Relaxed structures: Ta2NbSi2

In Ta2NbSi2, one Nb atom in 6 was replaced by Sc, Mn or W. All runs used one cell of 30 atoms, in which the atoms and the lattice relaxed.

Ta2NbSi2 (P4/mbm), relaxed in SOGGA (VASP):
{"group": "P4/mbm", "cell": {"a": 6.668, "c": 3.471}, "sites": [["Nb", "2b", 0, 0, 0.5], ["Si", "4h", 0.1283, 0.3717, 0.5], ["Ta", "4g", 0.1696, 0.6696, 0]]}

Sc substituting for Nb in Ta2NbSi2 (P4/mbm), 1 in 6, relaxed in r2SCAN (VASP):
{"group": "P4/m", "cell": {"a": 6.726, "c": 10.481}, "sites": [["Nb", "1c", 0.5, 0.5, 0], ["Nb", "2g", 0, 0, 0.3348], ["Nb", "2h", 0.5, 0.5, 0.333], ["Sc", "1a", 0, 0, 0], ["Si", "4j", 0.1277, 0.3737, 0], ["Si", "8l", 0.1267, 0.372, 0.3333], ["Ta", "4k", 0.1714, 0.6708, 0.5], ["Ta", "8l", 0.1721, 0.6683, 0.1671]]}

Sc substituting for Nb in Ta2NbSi2 (P4/mbm), 1 in 6, relaxed in PBEsol (VASP):
{"group": "P4/m", "cell": {"a": 6.701, "c": 10.417}, "sites": [["Nb", "1c", 0.5, 0.5, 0], ["Nb", "2g", 0, 0, 0.3351], ["Nb", "2h", 0.5, 0.5, 0.3332], ["Sc", "1a", 0, 0, 0], ["Si", "4j", 0.1282, 0.3731, 0], ["Si", "8l", 0.1273, 0.3713, 0.3332], ["Ta", "4k", 0.171, 0.6702, 0.5], ["Ta", "8l", 0.1717, 0.6681, 0.1671]]}

Sc substituting for Nb in Ta2NbSi2 (P4/mbm), 1 in 6, relaxed in SOGGA (VASP):
{"group": "P4/m", "cell": {"a": 6.689, "c": 10.386}, "sites": [["Nb", "1c", 0.5, 0.5, 0], ["Nb", "2g", 0, 0, 0.3351], ["Nb", "2h", 0.5, 0.5, 0.3332], ["Sc", "1a", 0, 0, 0], ["Si", "4j", 0.1282, 0.3732, 0], ["Si", "8l", 0.1272, 0.3714, 0.3332], ["Ta", "4k", 0.1709, 0.6702, 0.5], ["Ta", "8l", 0.1716, 0.6681, 0.1671]]}

Mn substituting for Nb in Ta2NbSi2 (P4/mbm), 1 in 6, spin-polarized, relaxed in r2SCAN (VASP):
{"group": "P4/m", "cell": {"a": 6.675, "c": 10.514}, "sites": [["Mn", "1a", 0, 0, 0], ["Nb", "1c", 0.5, 0.5, 0], ["Nb", "2g", 0, 0, 0.3325], ["Nb", "2h", 0.5, 0.5, 0.3322], ["Si", "4j", 0.1227, 0.3668, 0], ["Si", "8l", 0.1273, 0.3722, 0.3327], ["Ta", "4k", 0.1708, 0.6711, 0.5], ["Ta", "8l", 0.1719, 0.6689, 0.1658]]}

Mn substituting for Nb in Ta2NbSi2 (P4/mbm), 1 in 6, spin-polarized, relaxed in PBEsol (VASP):
{"group": "P4/m", "cell": {"a": 6.636, "c": 10.47}, "sites": [["Mn", "1a", 0, 0, 0], ["Nb", "1c", 0.5, 0.5, 0], ["Nb", "2g", 0, 0, 0.3315], ["Nb", "2h", 0.5, 0.5, 0.3326], ["Si", "4j", 0.1218, 0.3635, 0], ["Si", "8l", 0.1282, 0.3717, 0.3326], ["Ta", "4k", 0.17, 0.6706, 0.5], ["Ta", "8l", 0.1714, 0.6688, 0.1656]]}

Mn substituting for Nb in Ta2NbSi2 (P4/mbm), 1 in 6, spin-polarized, relaxed in SOGGA (VASP):
{"group": "P4/m", "cell": {"a": 6.624, "c": 10.439}, "sites": [["Mn", "1a", 0, 0, 0], ["Nb", "1c", 0.5, 0.5, 0], ["Nb", "2g", 0, 0, 0.3316], ["Nb", "2h", 0.5, 0.5, 0.3327], ["Si", "4j", 0.1218, 0.3637, 0], ["Si", "8l", 0.1281, 0.3717, 0.3327], ["Ta", "4k", 0.17, 0.6706, 0.5], ["Ta", "8l", 0.1714, 0.6688, 0.1656]]}

W substituting for Nb in Ta2NbSi2 (P4/mbm), 1 in 6, relaxed in r2SCAN (VASP):
{"group": "P4/m", "cell": {"a": 6.672, "c": 10.539}, "sites": [["Nb", "1c", 0.5, 0.5, 0], ["Nb", "2g", 0, 0, 0.3313], ["Nb", "2h", 0.5, 0.5, 0.3332], ["Si", "4j", 0.1254, 0.3679, 0], ["Si", "8l", 0.1284, 0.3723, 0.3331], ["Ta", "4k", 0.1695, 0.6703, 0.5], ["Ta", "8l", 0.1702, 0.6698, 0.1663], ["W", "1a", 0, 0, 0]]}

W substituting for Nb in Ta2NbSi2 (P4/mbm), 1 in 6, relaxed in PBEsol (VASP):
{"group": "P4/m", "cell": {"a": 6.655, "c": 10.46}, "sites": [["Nb", "1c", 0.5, 0.5, 0], ["Nb", "2g", 0, 0, 0.331], ["Nb", "2h", 0.5, 0.5, 0.3331], ["Si", "4j", 0.1262, 0.3676, 0], ["Si", "8l", 0.129, 0.3717, 0.3331], ["Ta", "4k", 0.169, 0.6699, 0.5], ["Ta", "8l", 0.1697, 0.6692, 0.1662], ["W", "1a", 0, 0, 0]]}

W substituting for Nb in Ta2NbSi2 (P4/mbm), 1 in 6, relaxed in SOGGA (VASP):
{"group": "P4/m", "cell": {"a": 6.644, "c": 10.426}, "sites": [["Nb", "1c", 0.5, 0.5, 0], ["Nb", "2g", 0, 0, 0.3311], ["Nb", "2h", 0.5, 0.5, 0.3331], ["Si", "4j", 0.1262, 0.3679, 0], ["Si", "8l", 0.1289, 0.3718, 0.3331], ["Ta", "4k", 0.169, 0.6699, 0.5], ["Ta", "8l", 0.1697, 0.6692, 0.1662], ["W", "1a", 0, 0, 0]]}
